Relaxed structures: GeCrTe3

In a sheet of GeCrTe3, a fraction x of the Cr atoms was replaced by W. Every composition used one cell of 10 atoms with 2 of these sites, and the atoms and the in-plane lattice relaxed.

A sheet of Ge2CrWTe6, spin-polarized, relaxed in PBEsol (VASP):
10
Lattice="6.8017 0 0 -3.4009 5.8905 0 0 0 16.4354" pbc="T T F"
Te 2.566 0.019 6.502
Te 5.502 2.212 6.502
Te 2.135 3.659 6.502
Ge 0 0 7.008
Cr 3.401 1.963 8.218
W 0 3.927 8.218
Ge 0 0 9.428
Te 4.236 0.019 9.934
Te 1.3 2.212 9.934
Te 4.667 3.659 9.934
